Crystal record: MgSnGeO3 (Cm)

MgSnGeO3 was modelled from MgSn2O3 (C2/m; itself made from SnO by substitution) by replacing 50% of the Sn by Ge in an ordered pattern.

Method
Structure relaxed by r2SCAN in the program VASP. Also run on that structure: the hybrid HSE06 (VASP). Relaxed separately: PBEsol (GPAW).

Computing times, on virtual CPUs of a shared Intel Xeon server
Method | k-points | One run
r2SCAN (VASP) | 6×6×4 | not given
PBEsol (GPAW) | 6×6×4 | 3.5 min on 6 CPUs
r2SCAN-L (VASP) | 6×6×4 | not given
SCAN (VASP) | 6×6×4 | not given
r2SCANh (VASP) | 3×3×2 | not given
HSE06 (VASP) | 3×3×2 | not given
One run is the wall time to compute the 12-atom cell from scratch, at fixed geometry with those k-points, plus any analysis of its bands, orbitals and charges, which differs between methods.

A machine-learned potential finds that this structure, once disturbed, distorts and gains at least 24 meV per atom. Optical values are for the mean permittivity over polarisations, from direct transitions, broadened by 0.1 eV or more, and lack excitons, local fields and phonons. They have a k-mesh of their own (8×8×6), which can leave them a few per cent off. For HSE06 they come from the transitions of r2SCAN, all moved by the difference between the direct gaps, which can jump by a few tenths of an eV where that gap changes its k-point or its bands. The onset of absorption is not the band gap. In tests on known crystals, it was typically 23% too low in PBEsol and 8% too low in r2SCAN, but 9% too high with the hybrid HSE06.

Structure
The crystal is monoclinic (Cm). Its primitive cell in POSCAR format:
MgSnGeO3
1.0
-2.6448 -4.7816 -0.075
2.6448 -4.7816 -0.075
0 2.8787 7.5542
O Mg Sn Ge
6 2 2 2
Direct
0.2438 0.7635 0.9939
0.7635 0.2438 0.9939
0.6179 0.1091 0.6496
0.1091 0.6179 0.6496
0.8986 0.3823 0.3494
0.3823 0.8986 0.3494
0.6383 0.6383 0.1639
0.3719 0.3719 0.8326
0.6644 0.6644 0.5728
0.9617 0.9617 0.1871
0.0276 0.0276 0.8144
0.321 0.321 0.4435

Properties
Band gap (eV): r2SCAN gives 2.12, HSE06 gives 2.60, PBEsol gives 1.79
Formation energy (eV/atom): r2SCAN gives −1.696, PBEsol gives −1.601
Volume per atom (Å³): r2SCAN gives 15.83, PBEsol gives 15.67
Onset of strong absorption (10 per μm), in eV: r2SCAN gives 2.74, HSE06 gives 3.20, PBEsol gives 2.45

In r2SCAN the gap is indirect; the valence edge is mainly O p, Ge s and Sn s. The machine-learned potential SevenNet-l3i5 disagrees on the volume per atom, giving 17.66 Å³.

Stability
At 0 K, the machine-learned potential SevenNet-l3i5 finds it unstable, with imaginary vibration at the zone centre (down to 90i cm⁻¹).